Relaxed structures from a DFT study of interstitial Ru in GaN (P63mc)

They can include metastable forms and reference structures, such as a clean host or a free molecule. Learned potentials proposed many of the starting structures, and made any amorphous part.

A periodic cell (Ga36N36Ru, charge +1, net moment 1 μB), relaxed in DD-RSH-CAM:
73
Lattice="9.5516 0 0 4.7758 8.2719 0 0 0 10.3689" pbc="T T T"
Ga 3.192 1.815 0.011
Ga 6.389 1.816 0.008
Ru 0.022 0.029 0.8
N 4.793 4.578 1.941
N 7.967 4.634 1.942
N 11.174 4.635 1.939
N 9.572 7.369 1.94
N 3.207 1.849 1.954
N 6.376 1.849 1.952
N 9.564 1.985 2.013
N 6.383 7.353 1.974
N 12.769 7.362 1.968
Ga 4.792 0.936 2.596
Ga 1.633 0.983 2.638
Ga 7.952 0.986 2.637
Ga 3.198 3.683 2.587
Ga 6.389 3.683 2.586
Ga 9.57 3.775 2.629
Ga 4.798 6.371 2.646
Ga 7.979 6.461 2.59
Ga 11.169 6.464 2.584
N 4.796 0.938 4.543
N 3.202 3.677 4.532
N 6.393 3.677 4.531
N 7.979 6.454 4.534
N 11.17 6.454 4.529
N 1.609 0.938 4.568
N 7.984 0.939 4.567
N 9.574 3.716 4.566
N 4.799 6.426 4.576
Ga 3.206 1.848 5.196
Ga 6.386 1.849 5.194
Ga 9.572 1.868 5.183
Ga 4.797 4.574 5.176
Ga 7.966 4.614 5.164
Ga 11.18 4.614 5.163
Ga 6.388 7.367 5.175
Ga 9.574 7.373 5.155
Ga 12.758 7.367 5.173
N 6.387 1.824 7.148
N 9.566 1.847 7.145
N 4.79 4.547 7.114
N 7.959 4.59 7.106
N 11.174 4.59 7.106
N 6.383 7.346 7.137
N 12.75 7.346 7.134
N 9.567 7.36 7.101
N 3.189 1.822 7.151
Ga 9.566 3.706 7.699
Ga 4.791 6.386 7.7
Ga 7.995 6.422 7.699
Ga 11.138 6.422 7.699
Ga 1.592 0.912 7.777
Ga 4.79 0.915 7.771
Ga 7.984 0.914 7.769
Ga 3.195 3.66 7.77
Ga 6.386 3.661 7.77
N 4.797 6.307 9.638
N 4.792 0.915 9.727
N 7.994 0.912 9.748
N 3.182 3.647 9.728
N 6.406 3.649 9.727
N 9.569 3.806 9.651
N 8.064 6.388 9.655
N 11.081 6.39 9.655
N 1.586 0.906 9.762
Ga 6.511 7.182 10.202
Ga 12.634 7.192 10.188
Ga 9.561 2.104 10.3
Ga 4.792 4.526 10.359
Ga 7.965 4.599 10.366
Ga 11.175 4.599 10.364
Ga 9.572 7.367 10.364

A periodic cell (Ga36N36Ru, charge -2), relaxed in DD-RSH-CAM:
73
Lattice="9.5516 0 0 4.7758 8.2719 0 0 0 10.3689" pbc="T T T"
Ga 3.171 1.833 0.002
Ga 6.391 1.838 0.002
Ga 4.787 4.627 0.014
Ga 7.975 4.611 0.019
Ru 0.338 0.091 1.717
N 6.347 6.705 1.716
N 9.25 2.055 1.842
N 6.356 1.834 1.948
N 12.569 7.248 1.908
N 9.502 7.364 1.946
N 3.36 1.946 1.952
N 4.74 4.523 1.955
N 8 4.582 1.962
N 11.126 4.57 1.951
Ga 6.39 3.689 2.545
Ga 4.831 0.918 2.585
Ga 7.893 0.904 2.629
Ga 3.183 3.719 2.598
Ga 9.54 3.684 2.599
Ga 7.931 6.405 2.562
Ga 11.059 6.397 2.571
Ga 4.703 6.301 2.653
Ga 1.909 1.11 2.777
N 4.799 0.932 4.547
N 6.377 3.685 4.524
N 11.12 6.43 4.536
N 7.96 6.451 4.538
N 7.944 0.927 4.585
N 3.191 3.701 4.558
N 9.559 3.696 4.563
N 4.761 6.408 4.601
N 1.685 1.001 4.699
Ga 6.362 7.375 5.138
Ga 6.375 1.861 5.191
Ga 9.555 1.852 5.162
Ga 4.794 4.583 5.197
Ga 7.957 4.61 5.164
Ga 11.146 4.604 5.193
Ga 9.546 7.367 5.174
Ga 12.716 7.351 5.159
Ga 3.269 1.896 5.26
N 9.541 1.846 7.108
N 6.357 1.857 7.131
N 4.783 4.572 7.128
N 7.953 4.595 7.111
N 11.152 4.596 7.135
N 12.711 7.348 7.099
N 6.364 7.35 7.091
N 9.554 7.369 7.118
N 3.233 1.87 7.168
Ga 1.608 0.933 7.705
Ga 7.95 0.917 7.732
Ga 4.76 6.427 7.709
Ga 7.961 6.437 7.74
Ga 4.792 0.924 7.804
Ga 3.192 3.693 7.813
Ga 6.374 3.684 7.796
Ga 9.548 3.68 7.763
Ga 11.135 6.435 7.777
N 1.643 0.948 9.608
N 7.917 0.92 9.642
N 4.737 6.391 9.608
N 4.786 0.927 9.741
N 3.19 3.686 9.746
N 6.376 3.685 9.742
N 9.555 3.689 9.685
N 7.993 6.427 9.657
N 11.135 6.434 9.709
Ga 9.541 1.812 10.328
Ga 6.351 7.32 10.279
Ga 12.763 7.365 10.349
Ga 11.135 4.595 10.359
Ga 9.546 7.353 10.354

A periodic cell (Ga36N36Ru, net moment 2 μB), relaxed in DD-RSH-CAM:
73
Lattice="9.5516 0 0 4.7758 8.2719 0 0 0 10.3689" pbc="T T T"
Ga 3.172 1.828 0.002
Ga 7.971 4.598 0
Ru 0.26 0.101 1.535
N 9.289 2.045 1.825
N 6.402 6.912 1.766
N 6.312 1.841 1.946
N 4.749 4.525 1.944
N 7.973 4.586 1.946
N 11.141 4.593 1.948
N 12.669 7.316 1.931
N 9.542 7.353 1.945
N 3.232 1.871 1.97
Ga 4.783 0.911 2.595
Ga 3.18 3.691 2.597
Ga 6.378 3.678 2.562
Ga 9.539 3.719 2.591
Ga 7.982 6.394 2.578
Ga 11.12 6.424 2.584
Ga 7.853 0.986 2.666
Ga 4.78 6.281 2.672
Ga 1.777 1.087 2.848
N 4.788 0.929 4.549
N 6.377 3.681 4.525
N 9.567 3.689 4.547
N 7.971 6.448 4.536
N 11.145 6.437 4.535
N 7.954 0.937 4.583
N 3.195 3.686 4.551
N 4.786 6.417 4.586
N 1.652 0.97 4.71
Ga 6.363 1.859 5.201
Ga 9.545 1.864 5.207
Ga 4.792 4.577 5.201
Ga 7.961 4.602 5.16
Ga 11.157 4.605 5.181
Ga 6.382 7.349 5.189
Ga 9.562 7.364 5.174
Ga 12.733 7.354 5.166
Ga 3.255 1.882 5.265
N 6.355 1.847 7.137
N 9.546 1.844 7.144
N 4.779 4.572 7.133
N 7.953 4.588 7.101
N 11.158 4.596 7.123
N 6.371 7.343 7.132
N 12.726 7.349 7.107
N 9.562 7.363 7.116
N 3.211 1.852 7.18
Ga 1.603 0.922 7.744
Ga 7.944 0.914 7.737
Ga 9.553 3.699 7.736
Ga 4.761 6.418 7.723
Ga 7.983 6.421 7.723
Ga 4.786 0.915 7.8
Ga 3.187 3.684 7.802
Ga 6.374 3.678 7.784
Ga 11.14 6.431 7.755
N 4.747 6.393 9.648
N 8.022 6.403 9.648
N 1.615 0.922 9.684
N 4.775 0.919 9.745
N 7.924 0.917 9.668
N 3.183 3.671 9.746
N 6.377 3.679 9.734
N 9.56 3.727 9.664
N 11.132 6.426 9.7
Ga 9.515 1.908 10.237
Ga 6.414 7.255 10.206
Ga 12.711 7.336 10.302
Ga 6.37 1.837 10.365
Ga 4.777 4.595 10.364
Ga 11.146 4.599 10.358
Ga 9.556 7.351 10.356

A periodic cell (Ga36N36Ru, charge +3, atomic moments summing to 0.9 μB), relaxed in r2SCAN:
73
Lattice="9.5516 0 0 4.7758 8.2719 0 0 0 10.3689" pbc="T T T"
Ga 3.182 1.851 0.02
Ga 6.324 1.86 0.019
Ga 4.761 4.588 0.021
Ru 9.51 0.023 0.789
N 9.556 1.789 1.929
N 7.94 4.595 1.934
N 11.135 4.591 1.931
N 6.322 7.376 1.944
N 9.537 7.36 1.93
N 12.769 7.366 1.919
N 3.187 1.848 1.955
N 6.338 1.849 1.955
N 4.762 4.578 1.955
Ga 4.761 0.926 2.608
Ga 3.176 3.674 2.609
Ga 6.349 3.676 2.609
Ga 9.536 3.702 2.582
Ga 7.97 6.422 2.591
Ga 11.107 6.422 2.58
Ga 1.672 0.963 2.692
Ga 7.857 0.97 2.678
Ga 4.771 6.336 2.688
N 4.764 0.936 4.545
N 3.183 3.676 4.545
N 6.348 3.677 4.546
N 9.539 3.668 4.509
N 7.941 6.443 4.516
N 11.142 6.446 4.508
N 1.588 0.927 4.595
N 7.947 0.926 4.581
N 4.767 6.432 4.592
Ga 7.938 4.596 5.145
Ga 11.142 4.595 5.136
Ga 9.54 7.371 5.144
Ga 3.186 1.853 5.216
Ga 6.34 1.853 5.21
Ga 9.544 1.851 5.196
Ga 4.763 4.585 5.216
Ga 6.364 7.354 5.197
Ga 12.72 7.351 5.194
N 7.923 4.591 7.085
N 11.138 4.588 7.077
N 9.528 7.37 7.084
N 3.158 1.838 7.169
N 6.348 1.839 7.162
N 9.533 1.847 7.159
N 4.754 4.603 7.169
N 6.353 7.352 7.155
N 12.71 7.35 7.157
Ga 7.939 0.922 7.736
Ga 9.531 3.724 7.669
Ga 7.968 6.419 7.681
Ga 11.085 6.413 7.667
Ga 1.571 0.914 7.755
Ga 4.753 0.917 7.769
Ga 3.16 3.68 7.77
Ga 6.348 3.682 7.77
Ga 4.761 6.44 7.751
N 9.536 3.827 9.632
N 8.06 6.368 9.636
N 11.007 6.366 9.628
N 4.756 0.923 9.728
N 3.17 3.682 9.729
N 6.35 3.686 9.729
N 1.539 0.897 9.784
N 7.949 0.921 9.761
N 4.763 6.489 9.778
Ga 9.52 2.103 10.153
Ga 12.488 7.244 10.151
Ga 6.59 7.221 10.253
Ga 7.925 4.593 10.364
Ga 11.148 4.591 10.362
Ga 9.535 7.375 10.359

A periodic cell (Ga36N36Ru, charge -1, atomic moments summing to 0.9 μB), relaxed in r2SCAN:
73
Lattice="9.5516 0 0 4.7758 8.2719 0 0 0 10.3689" pbc="T T T"
Ga 6.421 1.823 0.016
Ga 4.794 4.587 0.001
Ga 7.977 4.607 0.02
Ru 9.639 0.413 1.617
N 8.931 2.253 1.601
N 11.129 4.545 1.939
N 4.777 4.577 1.948
N 6.414 7.211 1.935
N 12.657 7.205 1.913
N 6.27 1.839 1.961
N 3.294 1.864 1.952
N 7.928 4.683 1.962
N 9.552 7.341 1.952
Ga 4.79 0.888 2.606
Ga 3.196 3.684 2.577
Ga 6.385 3.683 2.562
Ga 9.501 3.703 2.566
Ga 4.772 6.378 2.636
Ga 7.975 6.444 2.615
Ga 11.107 6.374 2.578
Ga 7.754 0.952 2.729
Ga 1.878 0.951 2.8
N 3.207 3.671 4.532
N 6.378 3.672 4.527
N 9.565 3.659 4.527
N 11.141 6.411 4.532
N 4.796 0.902 4.558
N 7.919 0.916 4.64
N 4.79 6.418 4.57
N 7.988 6.425 4.565
N 1.693 0.915 4.699
Ga 9.571 1.817 5.144
Ga 6.346 1.861 5.225
Ga 4.794 4.582 5.189
Ga 7.969 4.582 5.167
Ga 11.161 4.577 5.16
Ga 6.394 7.319 5.2
Ga 9.57 7.343 5.204
Ga 12.733 7.323 5.171
Ga 3.266 1.866 5.254
N 6.351 1.846 7.148
N 9.557 1.833 7.098
N 4.79 4.567 7.126
N 7.951 4.593 7.107
N 11.173 4.587 7.101
N 6.375 7.326 7.128
N 9.561 7.349 7.145
N 12.737 7.317 7.105
N 3.233 1.851 7.165
Ga 1.62 0.912 7.704
Ga 7.949 0.894 7.7
Ga 9.56 3.694 7.698
Ga 4.781 6.407 7.746
Ga 4.793 0.908 7.823
Ga 3.197 3.677 7.798
Ga 6.38 3.672 7.801
Ga 7.967 6.422 7.784
Ga 11.148 6.416 7.771
N 7.928 0.892 9.608
N 1.646 0.951 9.615
N 9.566 3.773 9.611
N 3.197 3.673 9.741
N 6.391 3.666 9.745
N 4.781 6.374 9.66
N 7.956 6.446 9.716
N 11.145 6.432 9.709
N 4.799 0.919 9.755
Ga 9.529 1.929 10.147
Ga 12.768 7.335 10.325
Ga 6.331 7.376 10.336
Ga 3.186 1.826 10.366
Ga 11.152 4.599 10.352
Ga 9.552 7.348 10.364
